Relaxed structures: HfZrSn3S5Se5

In HfZrSn3S5Se5, every Zr atom was replaced by Ti or Ge. Each began in the structure of HfZrSn3S5Se5, and the atoms and the lattice relaxed within its symmetry.

HfGeSn3S5Se5 (P3m1), held on the lattice of HfZrSn3S5Se5, relaxed in PBE+D3(BJ) (GPAW):
{"group": "P3m1", "cell": {"a": 3.721, "c": 29.578}, "sites": [["Ge", "1a", 0, 0, 0.3973], ["Hf", "1a", 0, 0, 0.0069], ["S", "1b", "1/3", "2/3", 0.0536], ["S", "1b", "1/3", "2/3", 0.4417], ["S", "1b", "1/3", "2/3", 0.854], ["S", "1c", "2/3", "1/3", 0.1524], ["S", "1c", "2/3", "1/3", 0.353], ["Se", "1b", "1/3", "2/3", 0.2569], ["Se", "1b", "1/3", "2/3", 0.6471], ["Se", "1c", "2/3", "1/3", 0.5368], ["Se", "1c", "2/3", "1/3", 0.7494], ["Se", "1c", "2/3", "1/3", 0.9524], ["Sn", "1a", 0, 0, 0.202], ["Sn", "1a", 0, 0, 0.5919], ["Sn", "1a", 0, 0, 0.8044]]}
